Relaxed structures: Ti2W4CN5

In Ti2W4CN5, every W atom was replaced by V, Nb or Ta. Each began in the structure of Ti2W4CN5, and the atoms and the lattice relaxed within its symmetry.

Ti2V4CN5 (P3m1), spin-polarized, relaxed in PBEsol:
{"group": "P3m1", "cell": {"a": 2.777, "c": 15.892}, "sites": [["C", "1a", 0, 0, 0.3373], ["N", "1a", 0, 0, 0.1591], ["N", "1a", 0, 0, 0.5], ["N", "1a", 0, 0, 0.6726], ["N", "1a", 0, 0, 0.8345], ["N", "1a", 0, 0, 0.9976], ["Ti", "1b", "1/3", "2/3", 0.2487], ["Ti", "1b", "1/3", "2/3", 0.5844], ["V", "1b", "1/3", "2/3", 0.0804], ["V", "1b", "1/3", "2/3", 0.4172], ["V", "1b", "1/3", "2/3", 0.7521], ["V", "1b", "1/3", "2/3", 0.9161]]}

Ti2V4CN5 (P3m1), spin-polarized, relaxed in HSE06:
{"group": "P3m1", "cell": {"a": 2.776, "c": 15.922}, "sites": [["C", "1a", 0, 0, 0.339], ["N", "1a", 0, 0, 0.1578], ["N", "1a", 0, 0, 0.5009], ["N", "1a", 0, 0, 0.6732], ["N", "1a", 0, 0, 0.8345], ["N", "1a", 0, 0, 0.9969], ["Ti", "1b", "1/3", "2/3", 0.2467], ["Ti", "1b", "1/3", "2/3", 0.5858], ["V", "1b", "1/3", "2/3", 0.0795], ["V", "1b", "1/3", "2/3", 0.4171], ["V", "1b", "1/3", "2/3", 0.7526], ["V", "1b", "1/3", "2/3", 0.9159]]}

Ti2Nb4CN5 (P3m1), spin-polarized, relaxed in PBEsol:
{"group": "P3m1", "cell": {"a": 2.935, "c": 16.764}, "sites": [["C", "1a", 0, 0, 0.3326], ["N", "1a", 0, 0, 0.0009], ["N", "1a", 0, 0, 0.1681], ["N", "1a", 0, 0, 0.5034], ["N", "1a", 0, 0, 0.6634], ["N", "1a", 0, 0, 0.8316], ["Nb", "1b", "1/3", "2/3", 0.0869], ["Nb", "1b", "1/3", "2/3", 0.4168], ["Nb", "1b", "1/3", "2/3", 0.746], ["Nb", "1b", "1/3", "2/3", 0.9164], ["Ti", "1b", "1/3", "2/3", 0.2528], ["Ti", "1b", "1/3", "2/3", 0.5812]]}

Ti2Nb4CN5 (P3m1), spin-polarized, relaxed in HSE06:
{"group": "P3m1", "cell": {"a": 2.938, "c": 16.79}, "sites": [["C", "1a", 0, 0, 0.3326], ["N", "1a", 0, 0, 0.001], ["N", "1a", 0, 0, 0.1684], ["N", "1a", 0, 0, 0.5027], ["N", "1a", 0, 0, 0.6635], ["N", "1a", 0, 0, 0.8317], ["Nb", "1b", "1/3", "2/3", 0.0869], ["Nb", "1b", "1/3", "2/3", 0.416], ["Nb", "1b", "1/3", "2/3", 0.7463], ["Nb", "1b", "1/3", "2/3", 0.9166], ["Ti", "1b", "1/3", "2/3", 0.253], ["Ti", "1b", "1/3", "2/3", 0.5812]]}

Ti2Ta4CN5 (P3m1), spin-polarized, relaxed in PBEsol:
{"group": "P3m1", "cell": {"a": 2.929, "c": 16.827}, "sites": [["C", "1a", 0, 0, 0.333], ["N", "1a", 0, 0, 0.001], ["N", "1a", 0, 0, 0.1679], ["N", "1a", 0, 0, 0.5026], ["N", "1a", 0, 0, 0.6637], ["N", "1a", 0, 0, 0.8315], ["Ta", "1b", "1/3", "2/3", 0.0871], ["Ta", "1b", "1/3", "2/3", 0.4167], ["Ta", "1b", "1/3", "2/3", 0.7457], ["Ta", "1b", "1/3", "2/3", 0.9164], ["Ti", "1b", "1/3", "2/3", 0.2531], ["Ti", "1b", "1/3", "2/3", 0.5812]]}

Ti2Ta4CN5 (P3m1), spin-polarized, relaxed in HSE06:
{"group": "P3m1", "cell": {"a": 2.935, "c": 16.864}, "sites": [["C", "1a", 0, 0, 0.3329], ["N", "1a", 0, 0, 0.0011], ["N", "1a", 0, 0, 0.1683], ["N", "1a", 0, 0, 0.5025], ["N", "1a", 0, 0, 0.6636], ["N", "1a", 0, 0, 0.8315], ["Ta", "1b", "1/3", "2/3", 0.0872], ["Ta", "1b", "1/3", "2/3", 0.416], ["Ta", "1b", "1/3", "2/3", 0.7461], ["Ta", "1b", "1/3", "2/3", 0.9165], ["Ti", "1b", "1/3", "2/3", 0.2534], ["Ti", "1b", "1/3", "2/3", 0.581]]}

Ti2V4CN5 (P3m1), held on the lattice of Ti2W4CN5, spin-polarized, relaxed in r2SCAN:
{"group": "P3m1", "cell": {"a": 2.878, "c": 16.879}, "sites": [["C", "1a", 0, 0, 0.3398], ["N", "1a", 0, 0, 0.1565], ["N", "1a", 0, 0, 0.502], ["N", "1a", 0, 0, 0.674], ["N", "1a", 0, 0, 0.8346], ["N", "1a", 0, 0, 0.9963], ["Ti", "1b", "1/3", "2/3", 0.2473], ["Ti", "1b", "1/3", "2/3", 0.585], ["V", "1b", "1/3", "2/3", 0.0795], ["V", "1b", "1/3", "2/3", 0.417], ["V", "1b", "1/3", "2/3", 0.7523], ["V", "1b", "1/3", "2/3", 0.9157]]}

Ti2V4CN5 (P3m1), held on the lattice of Ti2W4CN5, spin-polarized, relaxed in PBEsol:
{"group": "P3m1", "cell": {"a": 2.863, "c": 16.795}, "sites": [["C", "1a", 0, 0, 0.3385], ["N", "1a", 0, 0, 0.1571], ["N", "1a", 0, 0, 0.5011], ["N", "1a", 0, 0, 0.6739], ["N", "1a", 0, 0, 0.8347], ["N", "1a", 0, 0, 0.9967], ["Ti", "1b", "1/3", "2/3", 0.2484], ["Ti", "1b", "1/3", "2/3", 0.5845], ["V", "1b", "1/3", "2/3", 0.0799], ["V", "1b", "1/3", "2/3", 0.4173], ["V", "1b", "1/3", "2/3", 0.7522], ["V", "1b", "1/3", "2/3", 0.9159]]}

Ti2V4CN5 (P3m1), held on the lattice of Ti2W4CN5, spin-polarized, relaxed in HSE06:
{"group": "P3m1", "cell": {"a": 2.867, "c": 16.772}, "sites": [["C", "1a", 0, 0, 0.3404], ["N", "1a", 0, 0, 0.157], ["N", "1a", 0, 0, 0.5019], ["N", "1a", 0, 0, 0.6738], ["N", "1a", 0, 0, 0.8345], ["N", "1a", 0, 0, 0.9965], ["Ti", "1b", "1/3", "2/3", 0.2453], ["Ti", "1b", "1/3", "2/3", 0.5863], ["V", "1b", "1/3", "2/3", 0.0787], ["V", "1b", "1/3", "2/3", 0.4171], ["V", "1b", "1/3", "2/3", 0.7527], ["V", "1b", "1/3", "2/3", 0.9157]]}
